Relaxed structures: Co2NiCu3

The amount of Pd in Co2NiCu3 was varied, by putting it in place of one Co atom in cells of 24 and 12 atoms. In each cell the atoms and the lattice relaxed.

Co2NiCu3 (P-3m1), spin-polarized, relaxed in r2SCAN (VASP):
{"group": "P-3m1", "cell": {"a": 2.487, "c": 12.443}, "sites": [["Co", "2d", "1/3", "2/3", 0.6622], ["Cu", "1a", 0, 0, 0], ["Cu", "2d", "1/3", "2/3", 0.1686], ["Ni", "1b", 0, 0, 0.5]]}

Co2NiCu3 (P-3m1), spin-polarized, relaxed in SCAN (GPAW):
{"group": "P-3m1", "cell": {"a": 2.478, "c": 12.408}, "sites": [["Co", "2d", "1/3", "2/3", 0.6625], ["Cu", "1a", 0, 0, 0], ["Cu", "2d", "1/3", "2/3", 0.1686], ["Ni", "1b", 0, 0, 0.5]]}

Pd substituting for Co in Co2NiCu3 (P-3m1), 12.5% Pd, spin-polarized, relaxed in PBE (VASP):
{"group": "P3m1", "cell": {"a": 5.069, "c": 12.557}, "sites": [["Co", "1c", "2/3", "1/3", 0.3387], ["Co", "3d", 0.1666, 0.3332, 0.3379], ["Co", "3d", 0.5003, 0.0005, 0.6591], ["Cu", "1a", 0, 0, 0.1701], ["Cu", "1b", "1/3", "2/3", 0.0024], ["Cu", "1c", "2/3", "1/3", 0.8291], ["Cu", "3d", 0.1689, 0.3378, 0.8339], ["Cu", "3d", 0.3343, 0.1672, 0.0012], ["Cu", "3d", 0.5001, 0.0003, 0.1707], ["Ni", "1b", "1/3", "2/3", 0.4977], ["Ni", "3d", 0.3381, 0.1691, 0.496], ["Pd", "1a", 0, 0, 0.6655]]}

Pd substituting for Co in Co2NiCu3 (P-3m1), 25% Pd, spin-polarized, relaxed in PBE (VASP):
12
Lattice="1.2808 -2.2185 0 1.2808 2.2185 0 0 0 25.085" pbc="T T T"
Cu 1.281 0.739 2.043
Co 1.281 -0.739 4.136
Ni 0 0 6.078
Pd 1.281 0.739 8.318
Cu 1.281 -0.739 10.566
Cu 0 0 12.661
Cu 1.281 0.739 14.767
Co 1.281 -0.739 16.854
Ni 0 0 18.845
Co 1.281 0.739 20.836
Cu 1.281 -0.739 22.923
Cu 0 0 25.025

Pd substituting for Co in Co2NiCu3 (P-3m1), 25% Pd, spin-polarized, relaxed in SCAN (GPAW):
12
Lattice="1.2624 -2.1866 0 1.2624 2.1866 0 0 0 24.847" pbc="T T T"
Cu 1.262 0.729 2.003
Co 1.262 -0.729 4.079
Ni 0 0 6.039
Pd 1.262 0.729 8.262
Cu 1.262 -0.729 10.483
Cu 0 0 12.534
Cu 1.262 0.729 14.597
Co 1.262 -0.729 16.668
Ni 0 0 18.663
Co 1.262 0.729 20.658
Cu 1.262 -0.729 22.73
Cu 0 0 24.789
